Triclinic Y2W2Se9 from first principles

This crystal was built from La2W2O9 (P-1) by replacing La by Y, then replacing O by Se.

Method
The geometry is from PBEsol (our DFT code, 420 eV cutoff) under symmetry constraints. Single-point runs followed with the hybrid HSE06 (our DFT code). Values from the machine-learned potential PET-OMAD-S follow a separate relaxation.

Computing times, on virtual CPUs of a shared AMD EPYC server
Method | k-points | One run
PBEsol (our DFT code) | 3×3×3 | 2 min on 2 CPUs
r2SCAN (VASP) | 3×3×3 | not given
TASK (VASP) | 3×3×3 | not given
HISS (our DFT code) | 2×2×2 | 93 s on 4 CPUs
HSE06 (our DFT code) | 2×2×2 | 95 s on 4 CPUs
PET-OMAD-S | n/a | under 1 s on 1 CPU
One run is the wall time to compute the 26-atom cell from scratch, at fixed geometry with those k-points, plus any analysis of its bands, orbitals and charges, which differs between methods.

An atom moved by 1.4 Å as the cell relaxed, so its bonds may not be those that it was built with. Spin-orbit coupling is left out of the properties listed below, though the crystal holds W.

Structure
data_Y2W2Se9
_symmetry_space_group_name_H-M 'P-1'
_symmetry_Int_Tables_number 2
_cell_length_a 8.434
_cell_length_b 8.787
_cell_length_c 9.075
_cell_angle_alpha 73.82
_cell_angle_beta 84.11
_cell_angle_gamma 81.57
loop_
_atom_site_label
_atom_site_fract_x
_atom_site_fract_y
_atom_site_fract_z
Se1 0.9631 0.0124 0.3026
Se2 0.2911 0.7262 0.4664
Se3 0.0771 0.3832 0.6665
Se4 0.863 0.3906 0.1128
Se5 0.2549 0.8718 0.0434
Se6 0.333 0.103 0.4539
Se7 0.3052 0.252 0.1095
Se8 0.4659 0.5106 0.2617
Se9 0.4157 0.1241 0.7767
Y1 0.0235 0.2825 0.4018
Y2 0.6261 0.1836 0.2648
W1 0.2448 0.9694 0.2557
W2 0.302 0.3732 0.8224

Properties
Property | PBEsol | HSE06 | PET-OMAD-S
Band gap (eV) | 0.22 | 0.63 | n/a
Formation energy (eV/atom) | −0.712 | n/a | n/a
Volume per atom (Å³) | 24.52 | n/a | 24.37
Bulk modulus (GPa) | 38 | n/a | 38

Stability
At 0 K, PBEsol finds no imaginary vibration at the zone centre.